Magnetic moments of NaScVO4 (Pmc21)

The starting structure is that of NaScTiO4 (Pmc21), with Ti replaced by V.

Method
VASP relaxed the atoms and the lattice in PBE+U, with PBE PAW potentials (O, Na_pv, Sc_sv, V_pv), a 520 eV cutoff, Gaussian smearing of 0.05 eV, U = 3.25 eV on V d and 7×2×3 k-points along the computed cell's own vectors. r2SCAN was run once at that geometry, with no U, from the same starting spins. The spins are collinear and spin–orbit coupling is left out, so no moment has an orbital part. An atom's moment is the part within a sphere round it, so the atoms' moments needn't add up to the cell's. In a test, such moments on V to Ni lay typically 0.2 to 0.4 μB from measured ordered moments. In a test, a search of spin orders like the one below ended with antiparallel spins for three in four known antiferromagnets, and with parallel ones for seven in eight ferromagnets.

Computing times, on virtual CPUs of a shared server
Method | k-points | Work | Runs | Total CPU time
PBE+U (VASP) | 7×2×3 | 1 cell of 28 atoms, relaxed | 4 | 3.8 h
r2SCAN (VASP) | 7×2×3 | 1 cell of 28 atoms, fixed geometry | 1 | 83 min
A total includes any relaxation, mostly from another method's geometry, and further runs for band edges, spin states, other properties or references, whose cells and meshes can differ.

The PBE+U formation energy is against the pure elements, each relaxed by the same method but with no U on V. It includes the fitted corrections of Wang et al. (2021) that the Materials Project uses: −0.687 eV for each O and −1.700 eV for each V. In a test on known compounds, such values lay typically 0.05 eV per atom from measured enthalpies, and over 0.18 in one case of ten. It doesn't show whether the crystal is stable against other compounds.

Structure
The crystal is orthorhombic, Pmc21 (No. 26), with a = 3.095 Å, b = 10.876 Å, c = 9.311 Å. These and the sites are of the conventional cell, and the computed one has 28 atoms.

Element | Site | Position | Spin moment in PBE+U (μB) | Spin moment in r2SCAN (μB)
O | 2b | 1/2, 0.3945, 0.2001 | −0.01 | 0.00
O | 2a | 0, 0.0909, 0.7796 | −0.03 | −0.03
O | 2b | 1/2, 0.7441, 0.1232 | 0.00 | 0.01
O | 2a | 0, 0.2205, 0.3973 | −0.03 | −0.04
O | 2b | 1/2, 0.6648, 0.4243 | 0.00 | 0.01
O | 2a | 0, 0.1912, 0.0719 | −0.04 | −0.05
O | 2b | 1/2, 0.0312, 0.5269 | −0.01 | 0.00
O | 2a | 0, 0.4689, 0.4935 | −0.03 | −0.03
Na | 2b | 1/2, 0.1007, 0.2508 | 0.00 | 0.00
Na | 2a | 0, 0.6005, 0.2428 | 0.00 | 0.00
Sc | 2b | 1/2, 0.1444, 0.9214 | 0.00 | 0.01
Sc | 2b | 1/2, 0.3529, 0.4254 | 0.00 | 0.00
V | 2a | 0, 0.3638, 0.0632 | 1.03 | 1.01
V | 2a | 0, 0.1396, 0.5796 | 1.03 | 1.01

Results
Net spin moment of the 28-atom cell: PBE+U gives 4.00 μB, r2SCAN gives 4.00 μB
Formation energy: PBE+U gives −2.930 eV/atom
Volume: PBE+U gives 11.19 Å³ per atom

In PBE+U the state given has parallel spins, and a gap at the computed k-points. Its spins started with sizes of 3 μB on V. The crystal was first relaxed from a start with parallel spins, and two other patterns of signs were then tried at that geometry. The first state is the one given. The nearest other had antiparallel spins that don't cancel, with a net moment of 2.00 μB for this cell, and lay within 1 meV per atom of V of it, above or below. So small a difference leaves the true order open. The relaxation kept the symmetry of the atoms and their starting spins. Any distortions of under 0.02 Å were then averaged out.